Relaxed structures: Ba3SrTa2O9

The amount of C in Ba3SrTa2O9 was varied, by putting it in place of one O atom (6-fold site) in cells of 45 and 15 atoms. In each cell the atoms and the lattice relaxed.

Ba3SrTa2O9 (P-3m1), relaxed in HSE06:
{"group": "P-3m1", "cell": {"a": 5.943, "c": 7.625}, "sites": [["Ba", "1a", 0, 0, 0], ["Ba", "2d", "1/3", "2/3", 0.3015], ["O", "3e", 0, 0.5, 0], ["O", "6i", 0.1774, 0.3549, 0.7025], ["Sr", "1b", 0, 0, 0.5], ["Ta", "2d", "1/3", "2/3", 0.8343]]}

C substituting for O (6-fold site) in Ba3SrTa2O9 (P-3m1), 3.7% C, spin-polarized, relaxed in HSE06:
45
Lattice="5.9619 0.019 7.5955 -2.9563 5.2234 7.589 -2.9674 -5.2043 7.5721" pbc="T T T"
Sr 0.03 -0.017 3.761
O 1.541 -1.073 5.313
O -1.636 -0.886 5.257
O 0.252 1.73 5.319
O -1.485 2.517 7.485
O -1.481 -2.52 7.577
Ba 0.013 0.013 7.586
O 3.011 0.016 7.595
Ba 5.918 0.04 7.614
O 1.506 2.546 7.595
O 1.51 -2.491 7.686
Ta -2.958 1.75 8.811
Ta 2.974 1.775 8.847
Ta 0.028 -3.338 8.919
O -1.335 -4.299 9.821
O -2.995 3.405 9.76
Ba -2.991 -1.725 9.898
O -0.227 -1.705 9.852
Ba 3.044 -1.68 9.934
O 1.661 0.912 9.914
O 4.419 1.047 9.866
O -1.516 1.099 9.858
Ba -0.003 3.416 9.883
Sr -0.004 0.042 11.41
O -4.357 -1.167 12.742
Ba 0.05 -3.454 12.846
Ba 2.944 1.724 12.833
O 3.1 -3.365 12.949
O 1.568 -1.003 12.901
O -1.607 -0.88 12.922
Ba -2.928 1.833 12.877
O 1.371 4.332 12.905
O 0.064 1.844 13
Ta -2.97 -1.841 13.824
Ta 3.014 -1.731 13.92
Ta 0.027 3.499 13.949
O 1.51 -2.58 15.169
C -2.949 0.022 15.166
Ba 0.069 0.004 15.153
O 2.976 0.028 15.171
O 1.516 2.634 15.178
O -0.08 -1.795 17.39
O 1.66 0.935 17.451
O -1.542 1.212 17.59
Sr 0.032 0.032 18.964

C substituting for O (6-fold site) in Ba3SrTa2O9 (P-3m1), 3.7% C, spin-polarized, relaxed in PBEsol:
45
Lattice="5.9445 0.0206 7.5444 -2.9367 5.1851 7.5303 -2.9527 -5.1713 7.5152" pbc="T T T"
Sr 0.046 -0.007 3.744
O -1.672 -0.79 5.191
O 1.482 -1.125 5.296
O 0.404 1.739 5.258
O -1.487 2.489 7.38
O -1.446 -2.511 7.485
Ba 0.018 0.011 7.53
O 3.009 0.026 7.534
Ba 5.908 0.052 7.579
O 1.483 2.534 7.575
O 1.524 -2.466 7.68
Ta -2.937 1.735 8.734
Ta 0.037 -3.321 8.85
Ta 2.965 1.751 8.783
O -1.305 -4.383 9.704
O -3.014 3.397 9.685
Ba -3.019 -1.719 9.849
O -0.368 -1.716 9.802
O -1.445 1.148 9.764
O 4.449 1.075 9.804
Ba 0.002 3.424 9.822
Ba 3.071 -1.668 9.909
O 1.708 0.813 9.869
Sr -0.009 0.03 11.316
O -4.328 -1.224 12.572
Ba 0.103 -3.429 12.726
Ba 2.911 1.711 12.696
O 3.141 -3.339 12.831
O 1.532 -1.031 12.8
Ba -2.902 1.784 12.768
O 1.35 4.338 12.787
O -1.611 -0.766 12.871
O 0.114 1.811 12.905
Ta -2.953 -1.828 13.726
Ta 3.017 -1.708 13.821
Ta 0.037 3.473 13.856
Ba 0.073 -0.009 15.025
O 1.514 -2.564 15.06
C -2.926 0.018 15.053
O 2.973 0.017 15.07
O 1.522 2.614 15.067
O -0.112 -1.789 17.288
O 1.695 0.891 17.347
O -1.525 1.261 17.533
Sr 0.046 0.029 18.825

C substituting for O (6-fold site) in Ba3SrTa2O9 (P-3m1), 3.7% C, spin-polarized, relaxed in r2SCAN:
45
Lattice="5.9777 0.019 7.5501 -2.966 5.2369 7.545 -2.976 -5.216 7.5275" pbc="T T T"
Sr 0.026 -0.018 3.738
O -1.648 -0.881 5.215
O 1.55 -1.073 5.263
O 0.251 1.753 5.264
O -1.493 2.517 7.438
O -1.484 -2.526 7.534
Ba 0.012 0.013 7.541
O 3.021 0.02 7.545
O 1.507 2.552 7.548
O 1.516 -2.491 7.644
Ba 5.938 0.035 7.562
Ta -2.966 1.754 8.755
Ta 2.982 1.778 8.787
Ta 0.027 -3.351 8.85
O -3.001 3.408 9.719
O -1.332 -4.319 9.772
O -0.228 -1.727 9.818
O -1.527 1.1 9.819
O 4.426 1.053 9.825
Ba -2.997 -1.73 9.895
Ba 3.045 -1.684 9.932
O 1.672 0.907 9.866
Ba -0.001 3.445 9.902
Sr -0.002 0.044 11.344
Ba 0.045 -3.459 12.715
O -4.368 -1.148 12.674
Ba 2.956 1.729 12.7
Ba -2.941 1.819 12.725
O 1.576 -1.008 12.807
O -1.62 -0.871 12.837
O 1.365 4.339 12.805
O 3.107 -3.363 12.853
O 0.059 1.855 12.908
Ta -2.979 -1.838 13.759
Ta 3.019 -1.732 13.845
Ta 0.024 3.51 13.872
O 1.513 -2.585 15.08
C -2.959 0.024 15.077
Ba 0.064 0.01 15.069
O 2.981 0.026 15.087
O 1.518 2.641 15.088
O -0.082 -1.807 17.306
O 1.67 0.944 17.371
O -1.55 1.195 17.48
Sr 0.03 0.033 18.852

C substituting for O (6-fold site) in Ba3SrTa2O9 (P-3m1), 11.1% C, spin-polarized, relaxed in HSE06:
{"group": "C2/m", "cell": {"a": 10.77, "b": 5.947, "c": 7.506, "beta": 90.56}, "sites": [["Ba", "2a", 0, 0, 0], ["Ba", "4i", 0.1746, 0.5, 0.3173], ["C", "2b", 0, 0.5, 0], ["O", "4e", 0.25, 0.25, 0], ["O", "4i", 0.159, 0, 0.2826], ["O", "8j", 0.1133, 0.2678, 0.6821], ["Sr", "2c", 0, 0, 0.5], ["Ta", "4i", 0.1809, 0.5, 0.8279]]}

C substituting for O (6-fold site) in Ba3SrTa2O9 (P-3m1), 11.1% C, spin-polarized, relaxed in PBEsol:
{"group": "C2/m", "cell": {"a": 10.685, "b": 5.923, "c": 7.464, "beta": 90.17}, "sites": [["Ba", "2a", 0, 0, 0], ["Ba", "4i", 0.174, 0.5, 0.3176], ["C", "2b", 0, 0.5, 0], ["O", "4e", 0.25, 0.25, 0], ["O", "4i", 0.1574, 0, 0.2813], ["O", "8j", 0.1131, 0.266, 0.6805], ["Sr", "2c", 0, 0, 0.5], ["Ta", "4i", 0.1799, 0.5, 0.8288]]}

C substituting for O (6-fold site) in Ba3SrTa2O9 (P-3m1), 11.1% C, spin-polarized, relaxed in r2SCAN:
{"group": "C2/m", "cell": {"a": 10.77, "b": 5.961, "c": 7.492, "beta": 90.53}, "sites": [["Ba", "2a", 0, 0, 0], ["Ba", "4i", 0.1729, 0.5, 0.3217], ["C", "2b", 0, 0.5, 0], ["O", "4e", 0.25, 0.25, 0], ["O", "4i", 0.1602, 0, 0.2848], ["O", "8j", 0.1113, 0.2685, 0.6822], ["Sr", "2c", 0, 0, 0.5], ["Ta", "4i", 0.1801, 0.5, 0.8291]]}
